Relaxed structures: BeHfSi

In BeHfSi, one Si atom in 24 was replaced by Ga, Ge or Sn. All runs used one cell of 72 atoms, in which the atoms and the lattice relaxed.

BeHfSi (P63/mmc), relaxed in r2SCAN (our DFT code):
{"group": "P6_3/mmc", "cell": {"a": 3.698, "c": 7.099}, "sites": [["Be", "2d", "1/3", "2/3", 0.75], ["Hf", "2a", 0, 0, 0], ["Si", "2c", "1/3", "2/3", 0.25]]}

BeHfSi (P63/mmc), relaxed in SOGGA (VASP):
{"group": "P6_3/mmc", "cell": {"a": 3.685, "c": 7.011}, "sites": [["Be", "2d", "1/3", "2/3", 0.75], ["Hf", "2a", 0, 0, 0], ["Si", "2c", "1/3", "2/3", 0.25]]}

BeHfSi (P63/mmc), relaxed in HSE06 (our DFT code):
{"group": "P6_3/mmc", "cell": {"a": 3.691, "c": 7.132}, "sites": [["Be", "2d", "1/3", "2/3", 0.75], ["Hf", "2a", 0, 0, 0], ["Si", "2c", "1/3", "2/3", 0.25]]}

Ga substituting for Si in BeHfSi (P63/mmc), 1 in 24, relaxed in r2SCAN (our DFT code):
{"group": "R32", "cell": {"a": 12.816, "c": 21.332}, "sites": [["Be", "3a", 0, 0, 0], ["Be", "6c", 0, 0, 0.3342], ["Be", "9d", 0, 0.5, 0], ["Be", "9e", 0, 0.1684, 0.5], ["Be", "9e", 0, 0.6665, 0.5], ["Be", "18f", 0, 0.5, 0.3334], ["Be", "18f", 0.0003, 0.1665, 0.8333], ["Ga", "3b", 0, 0, 0.5], ["Hf", "18f", 0, 0.8334, 0.2502], ["Hf", "18f", 0.0001, 0.3331, 0.0833], ["Hf", "18f", 0.0001, 0.8336, 0.0833], ["Hf", "18f", 0.0002, 0.8314, 0.5839], ["Si", "6c", 0, 0, 0.1668], ["Si", "9d", 0, 0.1668, 0], ["Si", "9d", 0, 0.6668, 0], ["Si", "9e", 0, 0.4999, 0.5], ["Si", "18f", 0.0002, 0.1667, 0.3337], ["Si", "18f", 0.0003, 0.5002, 0.8333]]}

Ga substituting for Si in BeHfSi (P63/mmc), 1 in 24, relaxed in PBEsol (our DFT code):
{"group": "R32", "cell": {"a": 12.778, "c": 21.147}, "sites": [["Be", "3a", 0, 0, 0], ["Be", "6c", 0, 0, 0.3343], ["Be", "9d", 0, 0.4999, 0], ["Be", "9e", 0, 0.1683, 0.5], ["Be", "9e", 0, 0.6665, 0.5], ["Be", "18f", 0, 0.5, 0.3334], ["Be", "18f", 0.0003, 0.1666, 0.8333], ["Ga", "3b", 0, 0, 0.5], ["Hf", "18f", 0, 0.8336, 0.0834], ["Hf", "18f", 0, 0.8334, 0.7498], ["Hf", "18f", 0.0001, 0.3331, 0.0833], ["Hf", "18f", 0.0002, 0.8313, 0.5839], ["Si", "6c", 0, 0, 0.1668], ["Si", "9d", 0, 0.1668, 0], ["Si", "9d", 0, 0.6668, 0], ["Si", "9e", 0, 0.4998, 0.5], ["Si", "18f", 0.0002, 0.1667, 0.3338], ["Si", "18f", 0.0003, 0.5002, 0.8334]]}

Ga substituting for Si in BeHfSi (P63/mmc), 1 in 24, relaxed in SOGGA (VASP):
{"group": "R32", "cell": {"a": 12.771, "c": 21.065}, "sites": [["Be", "3b", 0, 0, 0.5], ["Be", "6c", 0, 0, 0.1657], ["Be", "9d", 0, 0.1682, 0], ["Be", "9d", 0, 0.6665, 0], ["Be", "9e", 0, 0.4999, 0.5], ["Be", "18f", 0, 0.5, 0.8334], ["Be", "18f", 0.0003, 0.1666, 0.3333], ["Ga", "3a", 0, 0, 0], ["Hf", "18f", 0, 0.8336, 0.5834], ["Hf", "18f", 0, 0.8334, 0.2498], ["Hf", "18f", 0.0001, 0.3331, 0.5833], ["Hf", "18f", 0.0002, 0.8314, 0.0838], ["Si", "6c", 0, 0, 0.3332], ["Si", "9d", 0, 0.4998, 0], ["Si", "9e", 0, 0.1668, 0.5], ["Si", "9e", 0, 0.6668, 0.5], ["Si", "18f", 0.0002, 0.1667, 0.8337], ["Si", "18f", 0.0003, 0.5002, 0.3334]]}

Ga substituting for Si in BeHfSi (P63/mmc), 1 in 24, relaxed in HSE06 (our DFT code):
{"group": "R32", "cell": {"a": 12.796, "c": 21.427}, "sites": [["Be", "3a", 0, 0, 0], ["Be", "6c", 0, 0, 0.3342], ["Be", "9d", 0, 0.5001, 0], ["Be", "9e", 0, 0.1685, 0.5], ["Be", "9e", 0, 0.6664, 0.5], ["Be", "18f", 0.0001, 0.1665, 0.8332], ["Be", "18f", 0.0002, 0.5, 0.6666], ["Ga", "3b", 0, 0, 0.5], ["Hf", "18f", 0.0001, 0.8338, 0.7498], ["Hf", "18f", 0.0002, 0.3331, 0.9167], ["Hf", "18f", 0.0002, 0.8336, 0.0833], ["Hf", "18f", 0.0002, 0.8313, 0.5837], ["Si", "6c", 0, 0, 0.1668], ["Si", "9d", 0, 0.1666, 0], ["Si", "9d", 0, 0.6668, 0], ["Si", "9e", 0, 0.4999, 0.5], ["Si", "18f", 0, 0.1667, 0.6663], ["Si", "18f", 0.0003, 0.5001, 0.8334]]}

Ge substituting for Si in BeHfSi (P63/mmc), 1 in 24, relaxed in r2SCAN (our DFT code):
{"group": "R32", "cell": {"a": 12.818, "c": 21.309}, "sites": [["Be", "3b", 0, 0, 0.5], ["Be", "6c", 0, 0, 0.1667], ["Be", "9d", 0, 0.1684, 0], ["Be", "9d", 0, 0.6664, 0], ["Be", "9e", 0, 0.5003, 0.5], ["Be", "18f", 0, 0.1666, 0.3333], ["Be", "18f", 0.0001, 0.4999, 0.1666], ["Ge", "3a", 0, 0, 0], ["Hf", "18f", 0, 0.3334, 0.0835], ["Hf", "18f", 0, 0.8335, 0.4168], ["Hf", "18f", 0.0001, 0.8334, 0.2498], ["Hf", "18f", 0.0001, 0.8318, 0.0839], ["Si", "6c", 0, 0, 0.3332], ["Si", "9d", 0, 0.4998, 0], ["Si", "9e", 0, 0.1666, 0.5], ["Si", "9e", 0, 0.6671, 0.5], ["Si", "18f", 0.0001, 0.1667, 0.8335], ["Si", "18f", 0.0003, 0.5004, 0.3333]]}

Ge substituting for Si in BeHfSi (P63/mmc), 1 in 24, relaxed in PBEsol (our DFT code):
{"group": "R32", "cell": {"a": 12.78, "c": 21.126}, "sites": [["Be", "3a", 0, 0, 0], ["Be", "6c", 0, 0, 0.3334], ["Be", "9d", 0, 0.5002, 0], ["Be", "9e", 0, 0.1683, 0.5], ["Be", "9e", 0, 0.6665, 0.5], ["Be", "18f", 0, 0.1666, 0.8333], ["Be", "18f", 0.0001, 0.5, 0.6666], ["Ge", "3b", 0, 0, 0.5], ["Hf", "18f", 0, 0.3334, 0.4166], ["Hf", "18f", 0, 0.8335, 0.9167], ["Hf", "18f", 0.0001, 0.8334, 0.7499], ["Hf", "18f", 0.0001, 0.8319, 0.5838], ["Si", "6c", 0, 0, 0.1668], ["Si", "9d", 0, 0.1666, 0], ["Si", "9d", 0, 0.667, 0], ["Si", "9e", 0, 0.4998, 0.5], ["Si", "18f", 0.0001, 0.1667, 0.3335], ["Si", "18f", 0.0003, 0.5004, 0.8334]]}

Ge substituting for Si in BeHfSi (P63/mmc), 1 in 24, relaxed in SOGGA (VASP):
{"group": "R32", "cell": {"a": 12.773, "c": 21.043}, "sites": [["Be", "3b", 0, 0, 0.5], ["Be", "6c", 0, 0, 0.1666], ["Be", "9d", 0, 0.1682, 0], ["Be", "9d", 0, 0.6665, 0], ["Be", "9e", 0, 0.5002, 0.5], ["Be", "18f", 0, 0.1666, 0.3333], ["Be", "18f", 0.0001, 0.5, 0.1666], ["Ge", "3a", 0, 0, 0], ["Hf", "18f", 0, 0.3334, 0.9166], ["Hf", "18f", 0, 0.8335, 0.4167], ["Hf", "18f", 0.0001, 0.8334, 0.2499], ["Hf", "18f", 0.0001, 0.8319, 0.0838], ["Si", "6c", 0, 0, 0.3333], ["Si", "9d", 0, 0.4999, 0], ["Si", "9e", 0, 0.1666, 0.5], ["Si", "9e", 0, 0.667, 0.5], ["Si", "18f", 0.0001, 0.1667, 0.8335], ["Si", "18f", 0.0003, 0.5003, 0.3333]]}

Ge substituting for Si in BeHfSi (P63/mmc), 1 in 24, relaxed in HSE06 (our DFT code):
{"group": "R32", "cell": {"a": 12.793, "c": 21.411}, "sites": [["Be", "3a", 0, 0, 0], ["Be", "6c", 0, 0, 0.3335], ["Be", "9d", 0, 0.5002, 0], ["Be", "9e", 0, 0.1685, 0.5], ["Be", "9e", 0, 0.6664, 0.5], ["Be", "18f", 0, 0.1666, 0.8333], ["Be", "18f", 0.0001, 0.4999, 0.6666], ["Ge", "3b", 0, 0, 0.5], ["Hf", "18f", 0, 0.8335, 0.9167], ["Hf", "18f", 0, 0.3334, 0.4166], ["Hf", "18f", 0.0001, 0.8318, 0.5838], ["Hf", "18f", 0.0001, 0.8334, 0.7499], ["Si", "6c", 0, 0, 0.1667], ["Si", "9d", 0, 0.1666, 0], ["Si", "9d", 0, 0.667, 0], ["Si", "9e", 0, 0.4999, 0.5], ["Si", "18f", 0.0001, 0.1667, 0.3335], ["Si", "18f", 0.0004, 0.5004, 0.8333]]}

Sn substituting for Si in BeHfSi (P63/mmc), 1 in 24, relaxed in r2SCAN (our DFT code):
{"group": "R32", "cell": {"a": 12.862, "c": 21.341}, "sites": [["Be", "3b", 0, 0, 0.5], ["Be", "6c", 0, 0, 0.1654], ["Be", "9d", 0, 0.1764, 0], ["Be", "9d", 0, 0.6657, 0], ["Be", "9e", 0, 0.5007, 0.5], ["Be", "18f", 0.0005, 0.4998, 0.1665], ["Be", "18f", 0.0006, 0.1663, 0.3331], ["Hf", "18f", 0.0001, 0.3344, 0.0837], ["Hf", "18f", 0.0001, 0.8342, 0.4169], ["Hf", "18f", 0.0003, 0.8269, 0.085], ["Hf", "18f", 0.0004, 0.834, 0.2493], ["Si", "6c", 0, 0, 0.333], ["Si", "9d", 0, 0.4996, 0], ["Si", "9e", 0, 0.1662, 0.5], ["Si", "9e", 0, 0.668, 0.5], ["Si", "18f", 0.0002, 0.167, 0.8341], ["Si", "18f", 0.0025, 0.5021, 0.3334], ["Sn", "3a", 0, 0, 0]]}

Sn substituting for Si in BeHfSi (P63/mmc), 1 in 24, relaxed in PBEsol (our DFT code):
{"group": "R32", "cell": {"a": 12.823, "c": 21.158}, "sites": [["Be", "3a", 0, 0, 0], ["Be", "6c", 0, 0, 0.3346], ["Be", "9d", 0, 0.5007, 0], ["Be", "9e", 0, 0.1762, 0.5], ["Be", "9e", 0, 0.6657, 0.5], ["Be", "18f", 0.0005, 0.4998, 0.6665], ["Be", "18f", 0.0006, 0.1663, 0.8331], ["Hf", "18f", 0, 0.3343, 0.5835], ["Hf", "18f", 0.0001, 0.8342, 0.9168], ["Hf", "18f", 0.0003, 0.834, 0.7495], ["Hf", "18f", 0.0004, 0.827, 0.5848], ["Si", "6c", 0, 0, 0.167], ["Si", "9d", 0, 0.1662, 0], ["Si", "9d", 0, 0.6681, 0], ["Si", "9e", 0, 0.4996, 0.5], ["Si", "18f", 0.0002, 0.1669, 0.3341], ["Si", "18f", 0.0025, 0.5021, 0.8334], ["Sn", "3b", 0, 0, 0.5]]}

Sn substituting for Si in BeHfSi (P63/mmc), 1 in 24, relaxed in SOGGA (VASP):
{"group": "R32", "cell": {"a": 12.816, "c": 21.071}, "sites": [["Be", "3a", 0, 0, 0], ["Be", "6c", 0, 0, 0.3347], ["Be", "9d", 0, 0.5007, 0], ["Be", "9e", 0, 0.176, 0.5], ["Be", "9e", 0, 0.6657, 0.5], ["Be", "18f", 0.0005, 0.4998, 0.6665], ["Be", "18f", 0.0006, 0.1663, 0.8331], ["Hf", "18f", 0.0001, 0.3343, 0.5835], ["Hf", "18f", 0.0001, 0.8341, 0.9167], ["Hf", "18f", 0.0003, 0.8339, 0.7495], ["Hf", "18f", 0.0004, 0.8271, 0.5847], ["Si", "6c", 0, 0, 0.167], ["Si", "9d", 0, 0.1662, 0], ["Si", "9d", 0, 0.6681, 0], ["Si", "9e", 0, 0.4996, 0.5], ["Si", "18f", 0.0002, 0.1669, 0.3341], ["Si", "18f", 0.0025, 0.5021, 0.8335], ["Sn", "3b", 0, 0, 0.5]]}

Sn substituting for Si in BeHfSi (P63/mmc), 1 in 24, relaxed in HSE06 (our DFT code):
{"group": "R32", "cell": {"a": 12.836, "c": 21.444}, "sites": [["Be", "3a", 0, 0, 0], ["Be", "6c", 0, 0, 0.3346], ["Be", "9d", 0, 0.5006, 0], ["Be", "9e", 0, 0.1763, 0.5], ["Be", "9e", 0, 0.6657, 0.5], ["Be", "18f", 0.0005, 0.4998, 0.6666], ["Be", "18f", 0.0006, 0.1663, 0.8332], ["Hf", "18f", 0, 0.3343, 0.5834], ["Hf", "18f", 0.0001, 0.8341, 0.9166], ["Hf", "18f", 0.0003, 0.8271, 0.5847], ["Hf", "18f", 0.0004, 0.834, 0.7496], ["Si", "6c", 0, 0, 0.1669], ["Si", "9d", 0, 0.1663, 0], ["Si", "9d", 0, 0.6679, 0], ["Si", "9e", 0, 0.4996, 0.5], ["Si", "18f", 0.0002, 0.1669, 0.3341], ["Si", "18f", 0.0025, 0.5021, 0.8334], ["Sn", "3b", 0, 0, 0.5]]}
